Relaxed structures: MgCd3Zn2O6

One point defect at a time was put into MgCd3Zn2O6: O vacancy (site 6 of 6); Cd-on-Zn antisite (site 1 of 2); H interstitial. The perfect cell has 24 atoms. Its lattice was held, and the atoms relaxed.

MgCd3Zn2O6 (Cm), relaxed in r2SCAN+D4:
{"group": "Cm", "cell": {"a": 18.294, "b": 3.393, "c": 5.29, "beta": 90.07}, "sites": [["Cd", "2a", 0.062, 0.5, 0.0109], ["Cd", "2a", 0.3782, 0.5, 0.0101], ["Cd", "2a", 0.4477, 0, 0.5169], ["Mg", "2a", 0.2696, 0.5, 0.5053], ["O", "2a", 0.0666, 0.5, 0.5888], ["O", "2a", 0.1241, 0, 0.1382], ["O", "2a", 0.2228, 0, 0.6264], ["O", "2a", 0.2653, 0.5, 0.13], ["O", "2a", 0.3746, 0.5, 0.5886], ["O", "2a", 0.4473, 0, 0.0938], ["Zn", "2a", 0.1197, 0, 0.5078], ["Zn", "2a", 0.2222, 0, 0.0012]]}

A neutral O vacancy (site 6 of 6) in MgCd3Zn2O6 (Cm), 24-atom cell, relaxed in r2SCAN:
23
Lattice="-0.0033 3.402 5.3242 0.0033 3.402 -5.3242 -9.1493 -1.701 0.0051" pbc="T T T"
Zn -6.942 1.555 -2.667
Cd -0.955 1.698 -2.596
Mg -4.212 3.406 -2.627
O -2.285 3.42 -2.182
O -7.946 0 -2.056
O -5.096 1.694 -1.986
Cd -8.017 3.401 -0.447
Zn -5.116 1.711 0.027
Zn -5.125 5.091 0.029
Cd -2.205 -0.019 0.109
Cd -2.188 3.427 0.052
Cd -8.048 -0.001 0.156
O -0.881 5.104 0.527
O -0.996 1.707 0.622
O -4.332 -0.003 0.698
O -6.956 1.791 0.723
O -4.286 3.404 0.706
O -6.961 5.011 0.727
Zn -6.952 1.846 2.653
Mg -4.164 3.395 2.709
Cd -0.826 1.703 2.838
O -2.263 3.385 3.197
O -5.109 1.706 3.34

A neutral O vacancy (site 6 of 6) in MgCd3Zn2O6 (Cm), 24-atom cell, relaxed in PBEsol:
23
Lattice="-0.0039 3.3957 5.3377 0.0039 3.3957 -5.3377 -9.1004 -1.6979 0.0061" pbc="T T T"
Zn -6.921 1.562 -2.67
Cd -0.955 1.696 -2.623
Mg -4.188 3.4 -2.635
O -2.256 3.416 -2.174
O -7.916 0.001 -2.055
O -5.076 1.692 -1.987
Cd -7.969 3.395 -0.442
Zn -5.089 1.707 0.021
Cd -2.167 3.415 0.046
Zn -5.096 5.082 0.023
Cd -8.009 -0.001 0.149
Cd -2.185 -0.013 0.096
O -0.875 5.096 0.522
O -4.302 -0.003 0.695
O -0.991 1.704 0.653
O -6.926 1.787 0.73
O -4.259 3.397 0.702
O -6.93 5.002 0.733
Zn -6.932 1.833 2.664
Mg -4.143 3.388 2.712
Cd -0.805 1.7 2.851
O -2.236 3.377 3.212
O -5.091 1.701 3.352

A neutral O vacancy (site 6 of 6) in MgCd3Zn2O6 (Cm), 24-atom cell, relaxed in r2SCAN+D4:
23
Lattice="-0.0034 3.3926 5.2899 0.0034 3.3926 -5.2899 -9.1468 -1.6963 0.0051" pbc="T T T"
Zn -6.946 1.559 -2.64
Cd -0.95 1.692 -2.571
Mg -4.212 3.396 -2.606
O -2.285 3.412 -2.177
O -7.944 0 -2.042
O -5.095 1.69 -1.977
Cd -8.006 3.392 -0.454
Zn -5.114 1.707 0.03
Zn -5.125 5.077 0.031
Cd -2.208 -0.023 0.117
Cd -2.189 3.423 0.058
Cd -8.045 -0.001 0.164
O -0.87 5.09 0.516
O -0.996 1.703 0.605
O -4.331 -0.004 0.691
O -6.953 1.788 0.716
O -4.284 3.395 0.699
O -6.959 4.994 0.721
Zn -6.956 1.832 2.645
Mg -4.166 3.386 2.695
Cd -0.826 1.7 2.819
O -2.266 3.374 3.171
O -5.108 1.7 3.315

A neutral Cd-on-Zn antisite (site 1 of 2) in MgCd3Zn2O6 (Cm), 24-atom cell, relaxed in r2SCAN:
24
Lattice="-0.0033 3.402 5.3242 0.0033 3.402 -5.3242 -9.1493 -1.701 0.0051" pbc="T T T"
O -6.882 1.7 -4.644
Zn -6.973 1.694 -2.686
Cd -0.952 1.711 -2.555
Mg -4.182 3.39 -2.634
O -7.929 0.023 -2.154
O -7.934 3.375 -2.182
O -5.084 1.698 -2.132
O -2.276 3.409 -2.149
Cd -2.199 -0.02 0.031
Cd -5.103 1.696 0.025
Cd -8.038 3.412 0.029
Zn -5.079 5.103 -0.025
Cd -8.063 -0.018 0.059
Cd -2.175 3.433 0.062
O -0.999 1.692 0.52
O -0.948 5.124 0.557
O -4.213 -0.131 0.739
O -4.21 3.527 0.726
O -7.072 1.698 0.841
Cd -0.957 1.697 2.738
Mg -4.187 3.413 2.677
Zn -6.992 1.705 2.77
O -2.275 3.4 3.144
O -5.068 1.702 3.3

A neutral Cd-on-Zn antisite (site 1 of 2) in MgCd3Zn2O6 (Cm), 24-atom cell, relaxed in PBEsol:
24
Lattice="-0.0039 3.3957 5.3377 0.0039 3.3957 -5.3377 -9.1004 -1.6979 0.0061" pbc="T T T"
O -6.854 1.699 -4.648
Zn -6.945 1.692 -2.692
Cd -0.948 1.706 -2.571
Mg -4.16 3.387 -2.642
O -7.89 0.022 -2.154
O -7.893 3.371 -2.178
O -5.063 1.696 -2.134
O -2.252 3.402 -2.146
Cd -8.021 -0.016 0.048
Cd -2.178 -0.02 0.024
Cd -5.072 1.694 0.015
Cd -7.994 3.405 0.023
Zn -5.054 5.094 -0.027
Cd -2.156 3.423 0.052
O -0.993 1.688 0.538
O -0.944 5.112 0.568
O -4.187 -0.128 0.737
O -4.184 3.52 0.726
O -7.035 1.694 0.844
Cd -0.951 1.693 2.742
Mg -4.166 3.404 2.684
Zn -6.961 1.702 2.774
O -2.252 3.393 3.164
O -5.048 1.699 3.319

A neutral Cd-on-Zn antisite (site 1 of 2) in MgCd3Zn2O6 (Cm), 24-atom cell, relaxed in r2SCAN+D4:
24
Lattice="-0.0034 3.3926 5.2899 0.0034 3.3926 -5.2899 -9.1468 -1.6963 0.0051" pbc="T T T"
O -6.876 1.692 -4.619
Zn -6.968 1.686 -2.665
Mg -4.18 3.379 -2.614
Cd -0.949 1.708 -2.525
O -7.933 3.364 -2.176
O -7.926 0.023 -2.142
O -5.083 1.693 -2.121
O -2.278 3.402 -2.14
Cd -2.202 -0.019 0.036
Cd -5.103 1.691 0.031
Cd -8.038 3.402 0.031
Zn -5.077 5.088 -0.028
Cd -8.061 -0.021 0.068
Cd -2.176 3.428 0.071
O -0.998 1.689 0.505
O -0.945 5.114 0.553
O -4.212 -0.133 0.731
O -4.209 3.518 0.717
O -7.07 1.693 0.833
Cd -0.956 1.693 2.724
Mg -4.186 3.404 2.662
Zn -6.99 1.7 2.758
O -2.276 3.391 3.116
O -5.066 1.697 3.27

A neutral H interstitial in MgCd3Zn2O6 (Cm), 24-atom cell, relaxed in r2SCAN:
25
Lattice="-0.0033 3.402 5.3242 0.0033 3.402 -5.3242 -9.1493 -1.701 0.0051" pbc="T T T"
O -6.865 1.597 -4.483
Mg -4.341 3.313 -2.601
Zn -6.928 1.607 -2.53
Cd -0.944 1.65 -2.218
O -7.859 -0.078 -2.116
O -7.833 3.32 -2.037
O -2.438 3.695 -2.002
O -5.02 1.607 -1.902
H -2.65 4.648 -1.882
Cd -7.872 -0.082 0.081
Cd -2.236 -0.091 0.073
Zn -5.067 1.642 0.083
Zn -5.093 5.002 0.077
O -0.944 1.685 0.176
Cd -8.108 3.33 0.197
Cd -2.188 3.46 0.346
O -4.299 -0.086 0.755
O -6.866 1.658 0.819
O -4.292 3.327 0.782
O -0.995 5.166 0.925
Cd -0.679 1.715 2.459
Zn -6.941 1.637 2.775
Mg -4.227 3.314 2.76
O -2.259 3.17 3.14
O -5.061 1.627 3.418

A neutral H interstitial in MgCd3Zn2O6 (Cm), 24-atom cell, relaxed in PBEsol:
25
Lattice="-0.0039 3.3957 5.3377 0.0039 3.3957 -5.3377 -9.1004 -1.6979 0.0061" pbc="T T T"
O -6.836 1.591 -4.487
Mg -4.31 3.318 -2.604
Zn -6.896 1.608 -2.535
Cd -0.943 1.611 -2.223
O -7.823 -0.073 -2.105
O -7.805 3.315 -2.032
O -2.409 3.722 -2.007
O -4.995 1.611 -1.898
H -2.599 4.703 -1.894
Cd -7.822 -0.078 0.08
Cd -2.221 -0.117 0.089
Zn -5.04 1.644 0.082
Zn -5.065 4.996 0.076
O -0.944 1.664 0.154
Cd -8.073 3.327 0.188
Cd -2.175 3.444 0.299
O -4.279 -0.081 0.758
O -6.838 1.663 0.829
O -4.263 3.325 0.785
O -0.993 5.128 0.948
Cd -0.667 1.71 2.425
Zn -6.916 1.637 2.785
Mg -4.205 3.309 2.77
O -2.242 3.122 3.181
O -5.048 1.629 3.437

A neutral H interstitial in MgCd3Zn2O6 (Cm), 24-atom cell, relaxed in r2SCAN+D4:
25
Lattice="-0.0034 3.3926 5.2899 0.0034 3.3926 -5.2899 -9.1468 -1.6963 0.0051" pbc="T T T"
Mg -4.338 3.3 -2.583
Zn -6.925 1.596 -2.509
Cd -0.946 1.662 -2.199
O -7.86 -0.084 -2.108
O -7.829 3.305 -2.024
O -2.44 3.689 -1.991
O -5.018 1.599 -1.894
H -2.656 4.641 -1.872
Cd -7.875 -0.092 0.086
Cd -2.237 -0.078 0.073
Zn -5.064 1.634 0.084
Zn -5.089 4.985 0.076
O -0.943 1.692 0.176
Cd -8.107 3.313 0.204
Cd -2.188 3.461 0.357
O -4.296 -0.09 0.746
O -6.861 1.646 0.808
O -4.29 3.314 0.772
O -6.862 4.977 0.832
O -0.993 5.166 0.916
Cd -0.678 1.712 2.457
Mg -4.227 3.302 2.743
Zn -6.938 1.627 2.761
O -2.261 3.169 3.109
O -5.059 1.62 3.389
